Relaxed structures: Ni4AlSi

In Ni4AlSi, every Ni atom was replaced by Co or Cu. Each began in the structure of Ni4AlSi, and the atoms and the lattice relaxed within its symmetry.

Cu4AlSi (P-6m2), held on the lattice of Ni4AlSi, relaxed in PBE (GPAW):
{"group": "P-6m2", "cell": {"a": 3.976, "c": 4.975}, "sites": [["Al", "1c", "1/3", "2/3", 0], ["Cu", "1a", 0, 0, 0], ["Cu", "1d", "1/3", "2/3", 0.5], ["Cu", "2i", "2/3", "1/3", 0.2495], ["Si", "1b", 0, 0, 0.5]]}
